Relaxed structures: Ta3Sn

In Ta3Sn, one Ta atom in 24 was replaced by Cd or Sb. All runs used one cell of 32 atoms, in which the atoms and the lattice relaxed.

Cd substituting for Ta in Ta3Sn (Pm-3n), 1 in 24, relaxed in r2SCAN:
{"group": "I-4m2", "cell": {"a": 10.595, "c": 10.617}, "sites": [["Cd", "2a", 0, 0, 0], ["Sn", "8i", 0, 0.2507, 0.3765], ["Sn", "8i", 0, 0.254, 0.8737], ["Ta", "2b", 0, 0, 0.5], ["Ta", "2c", 0, 0.5, 0.25], ["Ta", "2d", 0, 0.5, 0.75], ["Ta", "4e", 0, 0, 0.2575], ["Ta", "4f", 0, 0.5, 0.5006], ["Ta", "16j", 0.1253, 0.2496, 0.6257], ["Ta", "16j", 0.1258, 0.2531, 0.1292]]}

Cd substituting for Ta in Ta3Sn (Pm-3n), 1 in 24, relaxed in PBEsol:
{"group": "I-4m2", "cell": {"a": 10.524, "c": 10.557}, "sites": [["Cd", "2a", 0, 0, 0], ["Sn", "8i", 0, 0.2508, 0.3764], ["Sn", "8i", 0, 0.2537, 0.8735], ["Ta", "2b", 0, 0, 0.5], ["Ta", "2c", 0, 0.5, 0.25], ["Ta", "2d", 0, 0.5, 0.75], ["Ta", "4e", 0, 0, 0.2575], ["Ta", "4f", 0, 0.5, 0.5009], ["Ta", "16j", 0.1253, 0.2497, 0.6255], ["Ta", "16j", 0.1256, 0.2528, 0.1288]]}

Cd substituting for Ta in Ta3Sn (Pm-3n), 1 in 24, relaxed in r2SCAN+SOC:
{"group": "I-4m2", "cell": {"a": 10.595, "c": 10.611}, "sites": [["Cd", "2a", 0, 0, 0], ["Sn", "8i", 0, 0.2507, 0.3765], ["Sn", "8i", 0, 0.2541, 0.8736], ["Ta", "2b", 0, 0, 0.5], ["Ta", "2c", 0, 0.5, 0.25], ["Ta", "2d", 0, 0.5, 0.75], ["Ta", "4e", 0, 0, 0.2572], ["Ta", "4f", 0, 0.5, 0.5005], ["Ta", "16j", 0.1254, 0.2495, 0.6257], ["Ta", "16j", 0.1257, 0.2531, 0.129]]}

Cd substituting for Ta in Ta3Sn (Pm-3n), 1 in 24, relaxed in HSE06:
{"group": "I-4m2", "cell": {"a": 10.595, "c": 10.608}, "sites": [["Cd", "2a", 0, 0, 0], ["Sn", "8i", 0, 0.2508, 0.3767], ["Sn", "8i", 0, 0.2547, 0.8737], ["Ta", "2b", 0, 0, 0.5], ["Ta", "2c", 0, 0.5, 0.25], ["Ta", "2d", 0, 0.5, 0.75], ["Ta", "4e", 0, 0, 0.2577], ["Ta", "4f", 0, 0.5, 0.5004], ["Ta", "16j", 0.1253, 0.2493, 0.6261], ["Ta", "16j", 0.126, 0.2534, 0.1296]]}

Cd substituting for Ta in Ta3Sn (Pm-3n), 1 in 24, relaxed in HISS:
{"group": "I-4m2", "cell": {"a": 10.575, "c": 10.581}, "sites": [["Cd", "2a", 0, 0, 0], ["Sn", "8i", 0, 0.2506, 0.3766], ["Sn", "8i", 0, 0.255, 0.8738], ["Ta", "2b", 0, 0, 0.5], ["Ta", "2c", 0, 0.5, 0.25], ["Ta", "2d", 0, 0.5, 0.75], ["Ta", "4e", 0, 0, 0.2572], ["Ta", "4f", 0, 0.5, 0.5002], ["Ta", "16j", 0.1252, 0.2493, 0.6262], ["Ta", "16j", 0.126, 0.2536, 0.1295]]}

Sb substituting for Ta in Ta3Sn (Pm-3n), 1 in 24, relaxed in r2SCAN:
{"group": "I-4m2", "cell": {"a": 10.638, "c": 10.578}, "sites": [["Sb", "2a", 0, 0, 0], ["Sn", "8i", 0, 0.2504, 0.3762], ["Sn", "8i", 0, 0.2601, 0.8717], ["Ta", "2b", 0, 0, 0.5], ["Ta", "2c", 0, 0.5, 0.25], ["Ta", "2d", 0, 0.5, 0.75], ["Ta", "4e", 0, 0, 0.2542], ["Ta", "4f", 0, 0.5, 0.0011], ["Ta", "16j", 0.1251, 0.2485, 0.6258], ["Ta", "16j", 0.1263, 0.2531, 0.1273]]}

Sb substituting for Ta in Ta3Sn (Pm-3n), 1 in 24, relaxed in PBEsol:
{"group": "I-4m2", "cell": {"a": 10.569, "c": 10.518}, "sites": [["Sb", "2a", 0, 0, 0], ["Sn", "8i", 0, 0.2504, 0.3761], ["Sn", "8i", 0, 0.2598, 0.8718], ["Ta", "2b", 0, 0, 0.5], ["Ta", "2c", 0, 0.5, 0.25], ["Ta", "2d", 0, 0.5, 0.75], ["Ta", "4e", 0, 0, 0.2544], ["Ta", "4f", 0, 0.5, 0.0012], ["Ta", "16j", 0.125, 0.2486, 0.6259], ["Ta", "16j", 0.1263, 0.2527, 0.127]]}

Sb substituting for Ta in Ta3Sn (Pm-3n), 1 in 24, relaxed in r2SCAN+SOC:
{"group": "I-4m2", "cell": {"a": 10.634, "c": 10.578}, "sites": [["Sb", "2a", 0, 0, 0], ["Sn", "8i", 0, 0.2504, 0.3762], ["Sn", "8i", 0, 0.2603, 0.8715], ["Ta", "2b", 0, 0, 0.5], ["Ta", "2c", 0, 0.5, 0.25], ["Ta", "2d", 0, 0.5, 0.75], ["Ta", "4e", 0, 0, 0.2539], ["Ta", "4f", 0, 0.5, 0.0011], ["Ta", "16j", 0.1252, 0.2484, 0.6256], ["Ta", "16j", 0.1262, 0.253, 0.1273]]}

Sb substituting for Ta in Ta3Sn (Pm-3n), 1 in 24, relaxed in HSE06:
{"group": "I-4m2", "cell": {"a": 10.633, "c": 10.568}, "sites": [["Sb", "2a", 0, 0, 0], ["Sn", "8i", 0, 0.2504, 0.3763], ["Sn", "8i", 0, 0.2605, 0.8716], ["Ta", "2b", 0, 0, 0.5], ["Ta", "2c", 0, 0.5, 0.25], ["Ta", "2d", 0, 0.5, 0.75], ["Ta", "4e", 0, 0, 0.2538], ["Ta", "4f", 0, 0.5, 0.0009], ["Ta", "16j", 0.1252, 0.2483, 0.6258], ["Ta", "16j", 0.1264, 0.2533, 0.1276]]}

Sb substituting for Ta in Ta3Sn (Pm-3n), 1 in 24, relaxed in HISS:
{"group": "I-4m2", "cell": {"a": 10.609, "c": 10.542}, "sites": [["Sb", "2a", 0, 0, 0], ["Sn", "8i", 0, 0.2502, 0.3761], ["Sn", "8i", 0, 0.2606, 0.8713], ["Ta", "2b", 0, 0, 0.5], ["Ta", "2c", 0, 0.5, 0.25], ["Ta", "2d", 0, 0.5, 0.75], ["Ta", "4e", 0, 0, 0.253], ["Ta", "4f", 0, 0.5, 0.0009], ["Ta", "16j", 0.1251, 0.2483, 0.6255], ["Ta", "16j", 0.1264, 0.2532, 0.1275]]}
